Relaxed structures from a DFT study of InGaZnO4 (R3m) with Si on 11.1% of the In sites (1.4×10²¹ cm⁻³); crystal with Ga and Zn in separate layers, periodic array of neutral dopants, at the undoped r2SCAN lattice

They can include metastable forms, forms that only their symmetry keeps from distorting, and reference structures, such as a clean host or a free molecule. Many lattices were held, and may come from another functional.

A doped cell (9 Ga, 8 In, 36 O, 1 Si and 9 Zn atoms), relaxed in r2SCAN on the undoped crystal's lattice:
63
Lattice="-4.966 8.6013 0 9.932 0 0 4.966 -0.9557 -8.5883" pbc="T T T"
O 11.587 0.99 -8.055
O 4.905 6.691 -8.084
O 8.337 6.691 -8.084
O 4.964 0.916 -8.033
O 8.279 0.916 -8.033
O 3.301 3.834 -8.042
O 6.622 3.83 -8.037
O 9.941 3.834 -8.042
O 1.655 6.714 -7.97
O 6.621 7.633 -6.289
Ga 4.957 0.94 -6.053
Ga 8.286 0.94 -6.053
Ga 11.587 0.918 -6.074
O 6.621 1.909 -6.062
Ga 3.304 3.828 -6.063
Ga 6.621 3.834 -6.054
Ga 9.939 3.828 -6.063
O 1.655 4.779 -6.065
Ga 4.991 6.71 -6.082
Ga 8.252 6.71 -6.082
O 3.291 1.899 -6.023
O 9.952 1.899 -6.024
O 4.964 4.812 -6.021
O 8.278 4.812 -6.021
Ga 1.655 6.688 -6.028
O -0.031 7.626 -5.961
O 3.341 7.626 -5.96
O 11.587 0.634 -4.073
O 4.955 0.955 -4.067
O 8.288 0.956 -4.067
O -0.003 3.82 -4.103
O 3.314 3.82 -4.103
O 6.621 3.837 -4.074
O 1.655 6.688 -4.082
O 5.258 6.848 -4.056
O 7.986 6.848 -4.056
In 3.282 1.874 -3.066
In 9.961 1.874 -3.065
In 4.989 4.821 -3.061
In 8.253 4.821 -3.06
In -0.048 7.645 -3.063
In 3.36 7.645 -3.065
Si 6.622 7.636 -3.056
In 6.621 1.912 -2.984
In 1.656 4.772 -3.042
O 3.017 -0.164 -2.085
O 10.227 -0.163 -2.085
O 6.622 6.066 -2.056
O 6.622 -0.024 -1.978
O 1.656 2.826 -1.999
O 4.939 2.882 -1.985
O 8.303 2.882 -1.984
O -0.034 5.75 -2.019
O 3.345 5.75 -2.02
Zn -1.705 8.575 -0.093
Zn 5.015 8.575 -0.093
Zn 6.621 0 -0.001
Zn -1.649 2.87 -0.018
Zn 1.655 2.853 -0.002
Zn 4.959 2.87 -0.018
Zn -0.01 5.741 -0.037
Zn 3.321 5.741 -0.037
Zn -3.311 5.79 -0.044
